Relaxed structures: InAl5P6

In InAl5P6, one P atom in 12 (next to 3 Al and 1 In) was replaced by Si or S. All runs used one cell of 24 atoms, in which the atoms and the lattice relaxed.

Si substituting for P (next to 3 Al and 1 In) in InAl5P6 (C222), 1 in 12, relaxed in r2SCAN (VASP):
24
Lattice="5.5467 -0.0014 5.5495 -5.4921 -0.0081 5.495 2.7547 -8.447 0.0208" pbc="T T T"
P 1.417 -1.485 1.449
P 1.319 -6.96 1.464
Al 0.011 -2.867 2.743
Al -2.742 -0.005 2.743
Al 2.773 -5.589 2.765
Al 2.77 -0.112 2.791
P -1.426 -1.499 4.047
P -1.294 -6.964 4.065
P 4.238 -6.964 4.08
P 1.402 -4.205 4.147
P 4.105 -1.522 4.125
Al 0.001 -5.562 5.492
Al -2.747 -2.818 5.515
In 0.004 -0.039 5.546
Al 5.557 -5.623 5.553
Al 2.792 -2.873 5.551
P -1.368 -4.197 6.871
P 4.193 -4.232 6.902
Si 1.312 -6.924 7.018
P 1.494 -1.506 6.985
Al 2.829 -5.548 8.33
Al 0.047 -2.879 8.289
P 1.43 -4.212 9.718
In 2.808 -8.445 11.054

Si substituting for P (next to 3 Al and 1 In) in InAl5P6 (C222), 1 in 12, relaxed in PBEsol (VASP):
24
Lattice="5.5411 -0.0021 5.5445 -5.4816 -0.0078 5.4851 2.7514 -8.4438 0.0222" pbc="T T T"
P 1.41 -1.477 1.444
P 1.32 -6.958 1.463
Al 0.013 -2.867 2.738
Al 2.774 -5.589 2.762
Al 2.77 -0.117 2.789
P -1.417 -1.494 4.042
P -1.292 -6.964 4.06
P 4.233 -6.967 4.076
P 1.404 -4.203 4.14
P 4.106 -1.522 4.126
Al 0.003 -5.561 5.484
Al 5.552 -5.626 5.546
Al 2.79 -2.873 5.547
Al -2.741 -2.812 5.507
In 0.005 -0.035 5.539
P -1.363 -4.193 6.86
P 4.191 -4.233 6.894
Si 1.313 -6.919 7.011
P 1.491 -1.501 6.972
Al 2.83 -5.546 8.323
Al 0.053 -2.88 8.276
Al 2.804 -0.008 8.282
P 1.433 -4.209 9.708
In 2.808 -8.44 11.039

S substituting for P (next to 3 Al and 1 In) in InAl5P6 (C222), 1 in 12, relaxed in r2SCAN (VASP):
24
Lattice="5.554 0.0082 5.5694 -5.5345 -0.0005 5.55 2.7656 -8.2282 -0.001" pbc="T T T"
In -0.002 -0.02 0.014
P 1.319 -6.772 1.462
P 1.466 -1.459 1.47
Al -0.004 -8.214 2.773
Al 2.76 -5.427 2.777
Al -0.001 -2.797 2.796
Al 2.745 -0.016 2.809
P -1.329 -6.791 4.1
P 4.241 -6.737 4.085
P -1.468 -1.449 4.088
P 4.099 -1.431 4.096
P 1.39 -4.117 4.211
Al -0.031 -5.447 5.526
Al -2.759 -2.782 5.547
In 0.095 -0.073 5.457
Al 5.552 -5.45 5.578
Al 2.769 -2.742 5.555
P -1.368 -4.117 6.929
P 4.153 -4.099 6.93
S 1.328 -6.769 7.023
P 1.461 -1.434 7.043
Al 0.005 -2.782 8.342
Al 2.814 -5.401 8.383
P 1.39 -4.106 9.748

S substituting for P (next to 3 Al and 1 In) in InAl5P6 (C222), 1 in 12, relaxed in PBEsol (VASP):
24
Lattice="5.5466 0.0099 5.5636 -5.5293 -0.0016 5.5464 2.7603 -8.2182 -0.0019" pbc="T T T"
In -0.001 -0.022 0.017
P 1.32 -6.767 1.457
P 1.462 -1.459 1.468
Al -0.006 -8.203 2.769
Al 2.752 -5.417 2.774
Al -0.002 -2.796 2.794
Al 2.743 -0.011 2.803
P -1.334 -6.788 4.099
P 4.232 -6.726 4.081
P -1.465 -1.447 4.085
P 4.096 -1.425 4.095
P 1.387 -4.111 4.209
Al -0.031 -5.446 5.523
Al -2.757 -2.781 5.542
Al 2.762 -2.733 5.55
In 0.092 -0.069 5.451
Al 5.543 -5.441 5.574
P -1.368 -4.114 6.925
P 4.144 -4.09 6.923
S 1.331 -6.767 7.01
P 1.453 -1.427 7.036
Al 0.002 -2.778 8.335
Al 2.805 -5.394 8.373
P 1.384 -4.1 9.74
